Relaxed structures: MgCuP

In MgCuP, every Cu atom was replaced by Ag or Au. Each began in the structure of MgCuP, and the atoms and the lattice relaxed within its symmetry.

MgCuP (P4/nmm), relaxed in TM (VASP):
{"group": "P4/nmm", "origin": 2, "cell": {"a": 3.78, "c": 6.133}, "sites": [["Cu", "2a", 0.25, 0.75, 0], ["Mg", "2c", 0.25, 0.25, 0.6683], ["P", "2c", 0.25, 0.25, 0.2494]]}

MgAgP (P4/nmm), relaxed in TM (VASP):
{"group": "P4/nmm", "origin": 2, "cell": {"a": 3.923, "c": 6.703}, "sites": [["Ag", "2a", 0.25, 0.75, 0], ["Mg", "2c", 0.25, 0.25, 0.6598], ["P", "2c", 0.25, 0.25, 0.2777]]}

MgAuP (P4/nmm), unstable to distortion according to a learned potential, relaxed in PBEsol (VASP):
{"group": "P4/nmm", "origin": 2, "cell": {"a": 4.068, "c": 6.374}, "sites": [["Au", "2a", 0.25, 0.75, 0], ["Mg", "2c", 0.25, 0.25, 0.6756], ["P", "2c", 0.25, 0.25, 0.276]]}

MgAuP (P4/nmm), unstable to distortion according to a learned potential, relaxed in TM (VASP):
{"group": "P4/nmm", "origin": 2, "cell": {"a": 3.982, "c": 6.574}, "sites": [["Au", "2a", 0.25, 0.75, 0], ["Mg", "2c", 0.25, 0.25, 0.6725], ["P", "2c", 0.25, 0.25, 0.2828]]}
